Computed properties of Zr3RuPd2Al3 (P-62m)

This crystal was derived from Zr3PtPd2Al3 (P-62m) by replacing Pt by Ru.

We optimised the atoms and lattice with plane-wave r2SCAN in our DFT code, keeping the symmetry. For comparison we relaxed it with PBEsol (our DFT code).

Computing times, on virtual CPUs of a shared AMD EPYC server
Method | k-points | One run
r2SCAN (our DFT code) | 6×6×9 | 48 s on 1 CPU
PBEsol (our DFT code) | 6×6×9 | 37 s on 1 CPU
r2SCAN-L (VASP) | 6×6×9 | not given
LAK (VASP) | 6×6×9 | not given
HSE06 (our DFT code) | 6×6×9 | 67 s on 8 CPUs
PBEsol+DMFT (w2dynamics) | 8×6×6 | not given
One run is the wall time to compute the 9-atom cell from scratch, at fixed geometry with those k-points, plus any analysis of its bands, orbitals and charges, which differs between methods. DMFT's k-points and times are for primitive cells, which can have fewer atoms, and one run covers its bands and all the iterations of its loop.

The resistivity is only the part that phonons cause in a perfect, ordered crystal, by the Boltzmann equation with harmonic phonons and no thermal expansion. In tests, half of 74 compounds measured 1.1 to 2 times r2SCAN's value, or 1.2 to 2.1 times PBEsol's, in part from their defects. A quarter measured more, carbides often several times as much, and a few about a third less than was computed. With a mean free path under about 3 nm a real metal's resistivity begins to saturate. That is left out, and may be why PBEsol puts titanium's and vanadium's about 25% high. Vanadium's is 60% high in r2SCAN, which makes its coupling too strong. The mean over directions is the inverse of the mean conductivity, and is near a polycrystal's value.

Method | Formation energy (eV/atom) | Volume per atom (Å³) | Resistivity from phonons at 300 K (mean over directions), in μΩ cm | Bulk modulus (GPa)
r2SCAN | −0.751 | 17.62 | 47.2 | n/a
PBEsol | −0.698 | 17.28 | 66.1 | 147

It has no band gap in r2SCAN. It has none in HSE06 either. The machine-learned potential SevenNet-0 has no result, as it relaxes the crystal to another structure. Dynamical mean-field theory (PBEsol+DMFT in w2dynamics; U = 5.1 eV and J = 0.7 eV on Pd d; U = 4.7 eV and J = 0.62 eV on Ru d) describes the paramagnet at 600 K. Such results depend on U and J. The paramagnet is a Fermi liquid. It has a mass enhancement of 1.0 and no large unscreened d moment.

At 0 K, r2SCAN finds no imaginary vibration in a supercell of 108 atoms.

data_Zr3RuPd2Al3
_symmetry_space_group_name_H-M 'P-62m'
_symmetry_Int_Tables_number 189
_cell_length_a 6.578
_cell_length_b 6.578
_cell_length_c 4.231
_cell_angle_alpha 90
_cell_angle_beta 90
_cell_angle_gamma 120
loop_
_atom_site_label
_atom_site_fract_x
_atom_site_fract_y
_atom_site_fract_z
Al1 0 0.2393 0.5
Zr1 0 0.5902 0
Pd1 0.3333 0.6667 0.5
Ru1 0 0 0